Monoclinic Mn5FeGa2O12 from first principles

The starting structure is that of BiMn7O12 (Cm), with Bi replaced by Fe, and the Mn on one of its sites replaced by Ga.

VASP relaxed the atoms and the lattice in PBE+U, with PBE PAW potentials (O, Mn_pv, Fe_pv, Ga_d), a 520 eV cutoff, Gaussian smearing of 0.05 eV, U = 3.9 eV on Mn d, U = 5.3 eV on Fe d and 4×4×5 k-points along the computed cell's own vectors. r2SCAN was run once at that geometry, with no U, from the same starting spins. The spins are collinear and spin–orbit coupling is left out, so no moment has an orbital part. An atom's moment is the part within a sphere round it, so the atoms' moments needn't add up to the cell's. In a test, such moments on V to Ni lay typically 0.2 to 0.4 μB from measured ordered moments. In a test, a search of spin orders like the one below ended with antiparallel spins for three in four known antiferromagnets, and with parallel ones for seven in eight ferromagnets.

Computing times, on virtual CPUs of a shared Intel Xeon server
Method | k-points | Work | Runs | Total CPU time
PBE+U (VASP) | 4×4×5 | 1 cell of 20 atoms, relaxed | 6 | 9.7 h
r2SCAN (VASP) | 4×4×5 | 1 cell of 20 atoms, fixed geometry | 1 | 63 min
A total includes any relaxation, mostly from another method's geometry, and further runs for band edges, spin states, other properties or references, whose cells and meshes can differ.

In a metal, r2SCAN tends to overstate moments. The PBE+U formation energy is against the pure elements, each relaxed by the same method but with no U on Mn or Fe. It includes the fitted corrections of Wang et al. (2021) that the Materials Project uses: −0.687 eV for each O, −1.668 eV for each Mn and −2.256 eV for each Fe. In a test on known compounds, such values lay typically 0.05 eV per atom from measured enthalpies, and over 0.18 in one case of ten. It doesn't show whether the crystal is stable against other compounds.

Net spin moment of the 20-atom cell: PBE+U gives 23.00 μB, r2SCAN gives 23.00 μB
Formation energy: PBE+U gives −1.912 eV/atom
Volume: PBE+U gives 10.37 Å³ per atom

In PBE+U the state given has parallel spins, and no gap or one of under 0.1 eV. Its spins started with sizes of 5 μB on Mn and 5 μB on Fe. The crystal was first relaxed from a start with parallel spins, and two other patterns of signs were then tried at that geometry. The first state is the one given. The nearest other had antiparallel spins that don't cancel, with a net moment of 9.00 μB for this cell, and lay 40 meV per atom of Fe or Mn above it. An order that wasn't tried may lie lower. The relaxation kept the symmetry of the atoms and their starting spins. Any distortions of under 0.02 Å were then averaged out.

The crystal is monoclinic (Cm). Its 20-atom cell in extended XYZ format, in Å:
20
Lattice="5.2633 -3.7804 -0.0309 5.2633 3.7804 -0.0309 -5.2816 0 5.2441" pbc="T T T"
O -2.627 0 4.461
O 5.938 0 2.498
O 7.879 0 0.576
O -0.685 0 2.344
O 0.974 1.385 4.248
O 0.974 -1.385 4.248
O 3.681 1.293 3.666
O 3.681 -1.293 3.666
O 4.312 -1.456 0.862
O 4.312 1.456 0.862
O 1.696 -1.37 1.622
O 1.696 1.37 1.622
Mn 7.869 0 2.49
Mn 5.318 0 0.014
Mn 2.606 0 2.652
Mn -2.681 -1.825 5.217
Mn -2.681 1.825 5.217
Fe 9.948 0 0.058
Ga 0.01 -1.902 2.607
Ga 0.01 1.902 2.607

Spin moments in μB, in the same order of atoms:
PBE+U: −0.04 −0.03 −0.03 −0.02 −0.05 −0.05 −0.05 −0.05 −0.05 −0.05 −0.05 −0.05 3.94 3.95 3.95 3.58 3.58 3.77 0.02 0.02
r2SCAN: 0.03 0.02 0.05 0.04 0.01 0.01 0.02 0.02 0.01 0.01 0.02 0.02 3.82 3.84 3.83 3.36 3.36 3.68 0.03 0.03